Computed properties of VCr3Fe5 (Imm2)

This crystal was derived from VCr8 (I4/mmm) by replacing 62.5% of the Cr by Fe in an ordered pattern.

Structure relaxed by r2SCAN in our DFT code. Relaxed separately: PBEsol (our DFT code) and the machine-learned potential MACE-MPA-0.

Computing times, on virtual CPUs of a shared AMD EPYC server
Method | k-points | One run
r2SCAN (our DFT code) | 11×11×11 | 3.1 min on 6 CPUs
r2SCAN (VASP) | 11×11×11 | not given
PBEsol (our DFT code) | 11×11×11 | 4.2 min on 2 CPUs
r2SCAN (our DFT code, second run) | 11×11×11 | 3.4 min on 2 CPUs
MACE-MPA-0 | n/a | under 1 s on 1 CPU
One run is the wall time to compute the 9-atom cell from scratch, at fixed geometry with those k-points, plus any analysis of its bands, orbitals and charges, which differs between methods.

r2SCAN tends to overstate a metal's moments. The density of states is a broadened average over interpolated bands, and can be 20% or more from the value at the Fermi level itself. Bulk VCr3Fe5 was computed with parallel spins. At its relaxed geometry under PBEsol, one antiparallel start ends within 15 meV per magnetic atom, so the true order is left open. That test may not hold for r2SCAN, which finds much larger moments.

The crystal is orthorhombic (Imm2). Its primitive cell in extended XYZ format, in Å:
9
Lattice="0 0 -2.8963 4.3168 -4.2865 -1.4482 -4.3168 -4.2865 1.4482" pbc="T T T"
V 0 -8.504 0
Fe 2.841 -5.743 -2.896
Fe -2.841 -5.743 0
Fe -1.449 -4.298 -1.448
Fe 1.449 -4.298 -1.448
Fe 0 -5.697 0
Cr 1.41 -7.142 -1.448
Cr -1.41 -7.142 -1.448
Cr 0 -2.873 0

Property | Method and value
Formation energy (eV/atom) | PBEsol gives 0.045, MACE-MPA-0 gives 0.035
Spin moment per atom (μB) | PBEsol gives 0.95
Volume per atom (Å³) | PBEsol gives 11.07, MACE-MPA-0 gives 11.86
Bulk modulus (GPa) | MACE-MPA-0 gives 169
Density of states within 0.4 eV of E_F (states/eV per atom) | PBEsol gives 1.13

r2SCAN-L in the program VASP has no result, as it failed a test of convergence. The hybrid HSE06 in our DFT code has no result, as its electronic state failed the program's own checks.

At 0 K, MACE-MPA-0 finds no imaginary vibration in a supercell of 18 atoms. In r2SCAN it is unstable against its elements.